Relaxed structures: CdBiGaS4

In CdBiGaS4, a fraction x of the Bi atoms was replaced by Sb. Every composition used one cell of 14 atoms with 2 of these sites, and the atoms and the lattice relaxed.

CdBiGaS4 (C2), relaxed in PBEsol (GPAW):
{"group": "C2", "cell": {"a": 7.781, "b": 11.698, "c": 5.502, "beta": 134.98}, "sites": [["Bi", "2a", 0, 0.5, 0], ["Cd", "2b", 0, 0.25, 0.5], ["Ga", "2b", 0, 0.75, 0.5], ["S", "4c", 0.194, 0.8707, 0.4243], ["S", "4c", 0.2304, 0.1293, 0.0365]]}

CdSbGaS4 (C2), relaxed in PBEsol (GPAW):
{"group": "C2", "cell": {"a": 7.763, "b": 11.419, "c": 5.489, "beta": 134.99}, "sites": [["Cd", "2b", 0, 0.75, 0.5], ["Ga", "2b", 0, 0.25, 0.5], ["S", "4c", 0.1953, 0.1258, 0.9638], ["S", "4c", 0.2314, 0.8743, 0.4267], ["Sb", "2a", 0, 0.5, 0]]}
